Relaxed structures: YGa3Al2

Films of YGa3Al2 with (10-10) faces were cut to different thicknesses. Each has the bulk's composition, and bare surfaces. The in-plane lattice was held at the bulk's, and all atoms relaxed.

The (10-10) surface of YGa3Al2 (P-3m1), 3.9 Å film, relaxed in r2SCAN:
6
Lattice="4.5202 0 0 0 6.2612 0 0 0 15.6098" pbc="T T F"
Ga 0 1.786 6.477
Al 0 4.337 6.485
Y 2.26 0 7.805
Ga 2.26 3.131 7.805
Al 0 1.924 9.124
Ga 0 4.476 9.133

The (10-10) surface of YGa3Al2 (P-3m1), 3.9 Å film, relaxed in PBEsol:
6
Lattice="4.52 0 0 0 6.1662 0 0 0 15.6098" pbc="T T F"
Ga 0 1.727 6.478
Al 0 4.308 6.484
Y 2.26 0 7.805
Ga 2.26 3.083 7.805
Al 0 1.858 9.126
Ga 0 4.439 9.132

The (10-10) surface of YGa3Al2 (P-3m1), 7.8 Å film, relaxed in r2SCAN:
12
Lattice="4.5202 0 0 0 6.2612 0 0 0 19.5246" pbc="T T F"
Ga 0 1.204 6.316
Ga 2.26 2.666 6.754
Al 0 3.954 6.88
Y 2.26 6.017 7.851
Al 0 1.872 8.896
Ga 0 4.527 9.376
Ga 2.26 1.734 10.149
Al 2.26 4.389 10.628
Y 0 0.244 11.674
Al 2.26 2.307 12.644
Ga 0 3.596 12.77
Ga 2.26 5.057 13.208

The (10-10) surface of YGa3Al2 (P-3m1), 7.8 Å film, relaxed in PBEsol:
12
Lattice="4.52 0 0 0 6.1662 0 0 0 19.5246" pbc="T T F"
Ga 0 1.113 6.317
Al 0 3.921 6.834
Ga 2.26 2.599 6.959
Y 2.26 5.872 7.889
Al 0 1.788 8.879
Ga 0 4.458 9.373
Ga 2.26 1.708 10.152
Al 2.26 4.378 10.646
Y 0 0.294 11.636
Ga 0 3.567 12.566
Al 2.26 2.245 12.69
Ga 2.26 5.054 13.208

The (10-10) surface of YGa3Al2 (P-3m1), 11.7 Å film, relaxed in r2SCAN:
18
Lattice="4.5202 0 0 0 6.2612 0 0 0 23.4393" pbc="T T F"
Ga 0 1.15 6.358
Ga 2.26 2.624 6.854
Al 0 3.918 6.854
Y 2.26 5.977 7.913
Al 0 1.813 8.973
Ga 0 4.49 9.311
Ga 2.26 1.566 10.285
Al 2.26 4.257 10.594
Y 0 0 11.72
Ga 0 3.131 11.72
Al 2.26 2.004 12.845
Ga 2.26 4.695 13.155
Ga 0 1.771 14.129
Al 0 4.448 14.466
Y 2.26 0.284 15.527
Al 0 2.344 16.585
Ga 2.26 3.637 16.585
Ga 0 5.112 17.081

The (10-10) surface of YGa3Al2 (P-3m1), 11.7 Å film, relaxed in PBEsol:
18
Lattice="4.52 0 0 0 6.1662 0 0 0 23.4393" pbc="T T F"
Ga 0 1.135 6.399
Al 0 3.939 6.791
Ga 2.26 2.63 7.088
Y 2.26 5.882 7.933
Al 0 1.743 9.003
Ga 0 4.436 9.29
Ga 2.26 1.519 10.305
Al 2.26 4.22 10.572
Y 0 0 11.72
Ga 0 3.083 11.72
Al 2.26 1.946 12.867
Ga 2.26 4.647 13.135
Ga 0 1.73 14.15
Al 0 4.424 14.437
Y 2.26 0.284 15.507
Ga 2.26 3.536 16.351
Al 0 2.227 16.648
Ga 0 5.031 17.041

The (10-10) surface of YGa3Al2 (P-3m1), 15.7 Å film, relaxed in r2SCAN:
24
Lattice="4.5202 0 0 0 6.2612 0 0 0 27.3541" pbc="T T F"
Ga 0 1.332 6.424
Ga 2.26 2.799 6.836
Al 0 4.063 6.832
Y 2.26 6.125 7.872
Al 0 1.948 9.039
Ga 0 4.646 9.27
Ga 2.26 1.64 10.361
Al 2.26 4.301 10.431
Ga 0 3.113 11.707
Y 0 0.006 11.769
Al 2.26 1.958 12.994
Ga 2.26 4.634 13.017
Ga 0 1.628 14.337
Al 0 4.303 14.36
Ga 2.26 3.149 15.647
Y 2.26 6.256 15.586
Al 0 1.96 16.923
Ga 0 4.621 16.993
Ga 2.26 1.615 18.084
Al 2.26 4.313 18.315
Y 0 0.136 19.482
Al 2.26 2.198 20.522
Ga 0 3.462 20.518
Ga 2.26 4.93 20.93

The (10-10) surface of YGa3Al2 (P-3m1), 15.7 Å film, relaxed in PBEsol:
24
Lattice="4.52 0 0 0 6.1662 0 0 0 27.3541" pbc="T T F"
Ga 0 1.452 6.483
Al 0 4.213 6.685
Ga 2.26 2.929 7.194
Y 2.26 6.101 7.877
Al 0 1.898 9.094
Ga 0 4.622 9.213
Ga 2.26 1.589 10.394
Al 2.26 4.267 10.389
Ga 0 3.077 11.695
Y 0 0.009 11.763
Al 2.26 1.897 13.018
Ga 2.26 4.576 13.002
Al 0 4.269 14.336
Ga 0 1.591 14.352
Y 2.26 6.157 15.591
Ga 2.26 3.089 15.659
Al 0 1.899 16.965
Ga 0 4.577 16.96
Ga 2.26 1.545 18.141
Al 2.26 4.268 18.26
Y 0 0.065 19.477
Ga 0 3.237 20.16
Al 2.26 1.954 20.669
Ga 2.26 4.714 20.871
